Crystal record: Li2CdSiTeSe3 (Cm)

Li2CdSiTeSe3 was modelled from Cu2CdSiSe4 (I-42m) by replacing Cu by Li, then replacing 25% of the Se by Te in an ordered pattern.

The DFT code relaxed the cell in HSE06, with the DFT code's soft PAW datasets, plane waves to 420 eV, Gaussian smearing of 0.02 eV, and energies, forces and stresses corrected to twice the k-points along each axis by r2SCAN's change. A copy was also relaxed with r2SCAN and the machine-learned potential PET-OMAD-S.

Computing times, on virtual CPUs of a shared AMD EPYC server
Method | k-points | One run
HSE06 | 4×4×4 | 1.7 min on 2 CPUs
r2SCAN | 6×6×6 | 2.4 min on 1 CPU
PET-OMAD-S | n/a | under 1 s on 1 CPU
One run is the wall time to compute the 8-atom cell from scratch, at fixed geometry with those k-points, plus any analysis of its bands, orbitals and charges, which differs between methods. Semilocal runs correct the energies, forces and stresses of HSE06 for a coarse k-mesh, and a single run's time leaves them out.

Spin-orbit coupling is left out of the properties listed below, though the crystal holds Te.

The crystal is monoclinic (Cm). Its primitive cell in fractional coordinates:
a, b, c = 7.315, 7.169, 7.197 Å; α, β, γ = 131.78°, 132.3°, 70.67°
Si 0.5143 0.4961 0
Li 0.2575 0.7682 0.5402
Li 0.7174 0.2281 0.4598
Te 0.1526 0.5906 0
Se 0.4039 0.4054 0.5607
Se 0.6124 0.1596 0
Se 0.8432 0.8446 0.4393
Cd 0.9988 0.0075 0

Band gap (eV): HSE06 gives 2.33, r2SCAN gives 1.85
Formation energy (eV/atom): HSE06 gives −0.863, r2SCAN gives −0.874, PET-OMAD-S gives −0.716
Volume per atom (Å³): HSE06 gives 25.42, r2SCAN gives 25.43, PET-OMAD-S gives 24.81
Bulk modulus (GPa): HSE06 gives 35, r2SCAN gives 36, PET-OMAD-S gives 35
Harmonic-mean electron mass (m_e): r2SCAN gives 0.204

In HSE06 the gap is indirect.

At 0 K, PBEsol in a DFT program finds no imaginary vibration at the zone centre. Its HSE06 energy of mixing from Li2CdSiSe4 and Li2CdSiTe4 in the I-42m structure is +8 meV/atom.